Computed properties of ScTaInC (P63mc)

The starting structure is that of Ti2AlC (P6_3/mmc), with Ti replaced by equal parts of Sc and Ta and Al replaced by In in one ordered arrangement.

GPAW relaxed the cell in PBEsol, with GPAW's PBE PAW data sets, plane waves to 550 eV, Gaussian smearing of 0.1 eV. A copy was also relaxed with the machine-learned potential PET-OMAD-S.

Computing times, on virtual CPUs of a shared server
Method | k-points | One run
PBEsol (GPAW) | 14×14×3 | 3.2 min on 2 CPUs
LAK (VASP) | 14×14×3 | not given
PET-OMAD-S | n/a | under 1 s on 1 CPU
One run is the wall time to compute the 8-atom cell from scratch, at fixed geometry with those k-points, plus any analysis of its bands, orbitals and charges, which differs between methods.

The density of states is a broadened average over interpolated bands, and can be 20% or more from the value at the Fermi level itself. The formation energy's elemental references include diamond-cubic C.

Hexagonal, P63mc (No. 186), with a = 3.206 Å, c = 14.608 Å
C 2a (0, 0, 0.0049)
Sc 2b (1/3, 2/3, 0.4173)
In 2b (2/3, 1/3, 0.2463)
Ta 2b (1/3, 2/3, 0.0815)

Method | Formation energy (eV/atom) | Volume per atom (Å³) | Bulk modulus (GPa) | Density of states at E_F (states/eV per atom)
PBEsol | −0.626 | 16.26 | n/a | 0.28
PET-OMAD-S | −0.616 | 16.24 | 122 | n/a

It has no band gap in PBEsol, and the states at the Fermi level are mainly Ta d and Sc d.

At 0 K, PET-OMAD-S finds no imaginary vibration in a supercell of 32 atoms.